Relaxed structures: LaBi

The outermost plane of La on both faces of a (001) film of LaBi was replaced by Ga, Y or Lu. The film has 6 atoms in its cell. They relaxed, at the in-plane lattice that an earlier step gave it.

A (001) film of LaBi, about 10 Å thick, relaxed in PBE (VASP):
6
Lattice="4.7071 0 0 0 4.7071 0 0 0 19.6559" pbc="T T F"
Bi 2.354 2.354 6.451
La 0 0 6.605
Bi 0 0 9.828
La 2.354 2.354 9.828
La 0 0 13.051
Bi 2.354 2.354 13.205

A (001) film of LaBi, about 10 Å thick, with Ga for the outermost La, relaxed in PBE (VASP):
6
Lattice="4.7071 0 0 0 4.7071 0 0 0 19.7547" pbc="T T F"
Bi 2.354 2.354 6.539
Ga 0 0 6.865
Bi 0 0 9.877
La 2.354 2.354 9.877
Ga 0 0 12.89
Bi 2.354 2.354 13.216

A (001) film of LaBi, about 10 Å thick, with Y for the outermost La, relaxed in PBE (VASP):
6
Lattice="4.7071 0 0 0 4.7071 0 0 0 19.7547" pbc="T T F"
Bi 2.354 2.354 6.527
Y 0 0 6.814
Bi 0 0 9.877
La 2.354 2.354 9.877
Y 0 0 12.941
Bi 2.354 2.354 13.228

A (001) film of LaBi, about 10 Å thick, with Lu for the outermost La, relaxed in PBE (VASP):
6
Lattice="4.7071 0 0 0 4.7071 0 0 0 19.7547" pbc="T T F"
Bi 2.354 2.354 6.53
Lu 0 0 6.865
Bi 0 0 9.877
La 2.354 2.354 9.877
Lu 0 0 12.889
Bi 2.354 2.354 13.224
